Relaxed structures: AgAlS2

In AgAlS2, one Ag atom in 9 was replaced by Sn, Sb or Te. All runs used one cell of 36 atoms, in which the atoms and the lattice relaxed.

Sn substituting for Ag in AgAlS2 (P3m1), 1 in 9, relaxed in r2SCAN:
{"group": "R3m", "cell": {"a": 10.581, "c": 20.972}, "sites": [["Ag", "3a", 0, 0, 0.3344], ["Ag", "3a", 0, 0, 0.6688], ["Ag", "18c", 0.0475, 0.3791, 0.6638], ["Al", "9b", 0.2163, 0.1082, 0.4905], ["Al", "9b", 0.218, 0.436, 0.4804], ["Al", "9b", 0.2211, 0.4421, 0.8263], ["S", "3a", 0, 0, 0.2183], ["S", "3a", 0, 0, 0.5526], ["S", "3a", 0, 0, 0.8641], ["S", "9b", 0.1041, 0.5521, 0.4169], ["S", "9b", 0.1045, 0.5522, 0.7631], ["S", "9b", 0.1084, 0.2168, 0.4215], ["S", "18c", 0.0051, 0.3363, 0.549], ["Sn", "3a", 0, 0, 0.9841]]}

Sn substituting for Ag in AgAlS2 (P3m1), 1 in 9, relaxed in PBEsol:
{"group": "R3m", "cell": {"a": 10.526, "c": 20.658}, "sites": [["Ag", "3a", 0, 0, 0.3351], ["Ag", "3a", 0, 0, 0.671], ["Ag", "18c", 0.05, 0.3823, 0.6642], ["Al", "9b", 0.2148, 0.1074, 0.4908], ["Al", "9b", 0.2178, 0.4356, 0.4797], ["Al", "9b", 0.2208, 0.4416, 0.8264], ["S", "3a", 0, 0, 0.219], ["S", "3a", 0, 0, 0.5548], ["S", "3a", 0, 0, 0.8637], ["S", "9b", 0.1031, 0.5516, 0.4148], ["S", "9b", 0.1033, 0.5517, 0.7623], ["S", "9b", 0.1078, 0.2156, 0.4199], ["S", "18c", 0.0057, 0.3363, 0.5498], ["Sn", "3a", 0, 0, 0.9859]]}

Sn substituting for Ag in AgAlS2 (P3m1), 1 in 9, relaxed in r2SCAN+rVV10:
{"group": "R3m", "cell": {"a": 10.53, "c": 20.893}, "sites": [["Ag", "3a", 0, 0, 0.3342], ["Ag", "3a", 0, 0, 0.6687], ["Ag", "18c", 0.045, 0.3769, 0.6641], ["Al", "9b", 0.2165, 0.1083, 0.4903], ["Al", "9b", 0.2182, 0.4363, 0.4805], ["Al", "9b", 0.221, 0.4421, 0.8262], ["S", "3a", 0, 0, 0.2185], ["S", "3a", 0, 0, 0.5525], ["S", "3a", 0, 0, 0.8648], ["S", "9b", 0.1044, 0.5522, 0.4167], ["S", "9b", 0.1047, 0.5524, 0.7626], ["S", "9b", 0.1087, 0.2174, 0.4206], ["S", "18c", 0.005, 0.3359, 0.5492], ["Sn", "3a", 0, 0, 0.9851]]}

Sb substituting for Ag in AgAlS2 (P3m1), 1 in 9, spin-polarized, relaxed in r2SCAN:
{"group": "R3m", "cell": {"a": 10.583, "c": 21.001}, "sites": [["Ag", "3a", 0, 0, 0.3343], ["Ag", "3a", 0, 0, 0.6685], ["Ag", "18c", 0.0449, 0.3777, 0.6642], ["Al", "9b", 0.2166, 0.4331, 0.4803], ["Al", "9b", 0.2172, 0.1086, 0.4906], ["Al", "9b", 0.2213, 0.4426, 0.8263], ["S", "3a", 0, 0, 0.2187], ["S", "3a", 0, 0, 0.5522], ["S", "3a", 0, 0, 0.8639], ["S", "9b", 0.1048, 0.5524, 0.4174], ["S", "9b", 0.1052, 0.5526, 0.7636], ["S", "9b", 0.1081, 0.2163, 0.4212], ["S", "18c", 0.0052, 0.336, 0.5491], ["Sb", "3a", 0, 0, 0.9793]]}

Sb substituting for Ag in AgAlS2 (P3m1), 1 in 9, spin-polarized, relaxed in PBEsol (doubtful):
{"group": "R3m", "cell": {"a": 10.532, "c": 20.684}, "sites": [["Ag", "3a", 0, 0, 0.3351], ["Ag", "3a", 0, 0, 0.6708], ["Ag", "18c", 0.0523, 0.3839, 0.664], ["Al", "9b", 0.2149, 0.1075, 0.4908], ["Al", "9b", 0.2165, 0.433, 0.4797], ["Al", "9b", 0.221, 0.4419, 0.8266], ["S", "3a", 0, 0, 0.2194], ["S", "3a", 0, 0, 0.5547], ["S", "3a", 0, 0, 0.8637], ["S", "9b", 0.1038, 0.5519, 0.763], ["S", "9b", 0.104, 0.552, 0.4156], ["S", "9b", 0.1074, 0.2149, 0.4198], ["S", "18c", 0.0054, 0.3357, 0.5498], ["Sb", "3a", 0, 0, 0.9816]]}

Sb substituting for Ag in AgAlS2 (P3m1), 1 in 9, spin-polarized, relaxed in r2SCAN+rVV10:
{"group": "R3m", "cell": {"a": 10.531, "c": 20.919}, "sites": [["Ag", "3a", 0, 0, 0.3342], ["Ag", "3a", 0, 0, 0.6683], ["Ag", "18c", 0.042, 0.3752, 0.6645], ["Al", "9b", 0.2167, 0.4334, 0.4804], ["Al", "9b", 0.2176, 0.1088, 0.4905], ["Al", "9b", 0.2213, 0.4426, 0.8263], ["S", "3a", 0, 0, 0.2188], ["S", "3a", 0, 0, 0.5521], ["S", "3a", 0, 0, 0.8644], ["S", "9b", 0.105, 0.5525, 0.4172], ["S", "9b", 0.1055, 0.5527, 0.7632], ["S", "9b", 0.1084, 0.2169, 0.4204], ["S", "18c", 0.0051, 0.3357, 0.5493], ["Sb", "3a", 0, 0, 0.9801]]}

Te substituting for Ag in AgAlS2 (P3m1), 1 in 9, relaxed in r2SCAN:
{"group": "R3m", "cell": {"a": 10.585, "c": 21.016}, "sites": [["Ag", "3a", 0, 0, 0.3341], ["Ag", "3a", 0, 0, 0.6682], ["Ag", "18c", 0.0438, 0.3749, 0.6645], ["Al", "9b", 0.2154, 0.4307, 0.4807], ["Al", "9b", 0.2178, 0.1089, 0.4906], ["Al", "9b", 0.2216, 0.4432, 0.826], ["S", "3a", 0, 0, 0.2185], ["S", "3a", 0, 0, 0.552], ["S", "3a", 0, 0, 0.864], ["S", "9b", 0.1047, 0.5523, 0.7634], ["S", "9b", 0.1062, 0.5531, 0.4183], ["S", "9b", 0.1079, 0.2159, 0.4211], ["S", "18c", 0.0045, 0.3355, 0.5491], ["Te", "3a", 0, 0, 0.9766]]}

Te substituting for Ag in AgAlS2 (P3m1), 1 in 9, relaxed in PBEsol:
{"group": "R3m", "cell": {"a": 10.532, "c": 20.687}, "sites": [["Ag", "3a", 0, 0, 0.3348], ["Ag", "3a", 0, 0, 0.6703], ["Ag", "18c", 0.0487, 0.3797, 0.6646], ["Al", "9b", 0.2151, 0.4303, 0.4801], ["Al", "9b", 0.216, 0.108, 0.4908], ["Al", "9b", 0.2212, 0.4425, 0.8263], ["S", "3a", 0, 0, 0.2192], ["S", "3a", 0, 0, 0.5542], ["S", "3a", 0, 0, 0.8634], ["S", "9b", 0.1036, 0.5518, 0.7627], ["S", "9b", 0.1052, 0.5526, 0.4163], ["S", "9b", 0.1072, 0.2145, 0.4195], ["S", "18c", 0.0048, 0.3354, 0.55], ["Te", "3a", 0, 0, 0.9784]]}

Te substituting for Ag in AgAlS2 (P3m1), 1 in 9, relaxed in r2SCAN+rVV10:
{"group": "R3m", "cell": {"a": 10.533, "c": 20.934}, "sites": [["Ag", "3a", 0, 0, 0.3339], ["Ag", "3a", 0, 0, 0.668], ["Ag", "18c", 0.0413, 0.3726, 0.6648], ["Al", "9b", 0.2155, 0.431, 0.4808], ["Al", "9b", 0.2182, 0.1091, 0.4904], ["Al", "9b", 0.2216, 0.4431, 0.826], ["S", "3a", 0, 0, 0.2187], ["S", "3a", 0, 0, 0.5519], ["S", "3a", 0, 0, 0.8644], ["S", "9b", 0.105, 0.5525, 0.763], ["S", "9b", 0.1064, 0.5532, 0.4181], ["S", "9b", 0.1082, 0.2164, 0.4203], ["S", "18c", 0.0044, 0.3353, 0.5494], ["Te", "3a", 0, 0, 0.9772]]}
